Zn2Cr2Ta2O9 (C2)

The starting structure is that of Mg2Ni2Ta2O9 (P-3c1), with Ni replaced by Cr, and Mg replaced by Zn.

Method
VASP relaxed the atoms and the lattice in PBE+U, with PBE PAW potentials (O, Cr_pv, Zn, Ta_pv), a 520 eV cutoff, Gaussian smearing of 0.05 eV, U = 3.7 eV on Cr d and 5×5×2 k-points along the computed cell's own vectors. r2SCAN was run once at that geometry, with no U, from the same starting spins. Its potential for Cr has the 3p shell in the core. The spins are collinear and spin–orbit coupling is left out, so no moment has an orbital part. An atom's moment is the part within a sphere round it, so the atoms' moments needn't add up to the cell's. In a test, such moments on V to Ni lay typically 0.2 to 0.4 μB from measured ordered moments. In a test, a search of spin orders like the one below ended with antiparallel spins for three in four known antiferromagnets, and with parallel ones for seven in eight ferromagnets.

Computing times, on virtual CPUs of a shared Intel Xeon server
Method | k-points | Work | Runs | Total CPU time
PBE+U (VASP) | 5×5×2 | 1 cell of 30 atoms, relaxed | 24 | 33 h
r2SCAN (VASP) | 5×5×2 | 1 cell of 30 atoms, fixed geometry | 1 | 3.4 h
A total includes any relaxation, mostly from another method's geometry, and further runs for band edges, spin states, other properties or references, whose cells and meshes can differ.

The PBE+U formation energy is against the pure elements, each relaxed by the same method but with no U on Cr. It includes the fitted corrections of Wang et al. (2021) that the Materials Project uses: −0.687 eV for each O and −1.999 eV for each Cr. In a test on known compounds, such values lay typically 0.05 eV per atom from measured enthalpies, and over 0.18 in one case of ten. It doesn't show whether the crystal is stable against other compounds.

Structure
The crystal is monoclinic (C2). Its 30-atom cell in POSCAR format:
Zn2Cr2Ta2O9
1.0
5.306 -0.0147 0.0148
-2.6658 4.5878 -0.0148
0.0405 -0.0234 14.5766
O Cr Zn Ta
18 4 4 4
Direct
0.3441 0.0201 0.4204
0.7084 0.6699 0.4006
0.9895 0.3179 0.4209
0.6589 0.9915 0.9098
0.316 0.3018 0.9169
0.9405 0.6441 0.9134
0.6444 0.9403 0.5859
0.3021 0.3157 0.5824
0.9917 0.6586 0.5895
0.3182 0.9892 0.0783
0.6702 0.7082 0.0987
0.0203 0.3438 0.0788
0.3063 0.3061 0.2496
0.0397 0.7486 0.2471
0.7488 0.0394 0.2522
0.9845 0.2674 0.7492
0.2677 0.9843 0.7501
0.7 0.6998 0.7496
0.3341 0.6542 0.4916
0.3262 0.6599 0.9896
0.6602 0.326 0.5097
0.6545 0.3338 0.0077
0.3728 0.6987 0.2078
0.3202 0.6521 0.706
0.6524 0.32 0.7932
0.6989 0.3725 0.2915
0.0208 0.0271 0.1413
0.9854 0.9822 0.6416
0.9825 0.9851 0.8577
0.0274 0.0206 0.358

Spin moments in μB, in the same order of atoms:
PBE+U: −0.02 0.01 −0.02 0.00 −0.02 0.00 0.00 −0.02 0.00 −0.02 0.01 −0.02 0.00 0.00 0.00 0.00 0.00 0.00 3.72 3.72 3.73 3.73 0.00 0.00 0.00 0.00 0.09 0.09 0.09 0.09
r2SCAN: −0.02 0.01 −0.02 0.00 −0.02 0.00 0.00 −0.02 0.00 −0.02 0.01 −0.02 0.00 0.00 0.00 0.00 0.00 0.01 3.68 3.67 3.67 3.68 0.00 0.00 0.00 0.00 0.15 0.16 0.16 0.15

Results
Net spin moment of the 30-atom cell: PBE+U gives 16.00 μB, r2SCAN gives 15.97 μB
Formation energy: PBE+U gives −2.513 eV/atom
Volume: PBE+U gives 11.81 Å³ per atom

In PBE+U the state given has parallel spins, and a gap at the computed k-points. Its spins started with sizes of 4 μB on Cr. The crystal was first relaxed from a start with parallel spins, and two other patterns of signs were then tried at that geometry. The first state was taken further. The nearest other had antiparallel spins that cancel, and lay 3 meV per atom of Cr above it. So small a difference leaves the true order open. While the symmetry was kept, the lowest of these states had partly filled d levels and no gap. So it was relaxed again with no symmetry, which lets the d orbitals fill otherwise. That lowered it by 46 meV per atom, and gave the structure and values here. The orders weren't compared again. Any distortions of under 0.02 Å were then averaged out. The crystal started in the space group P-3c1 and ended in C2. That change may belong to this one state at 0 K, and need not be seen in a sample.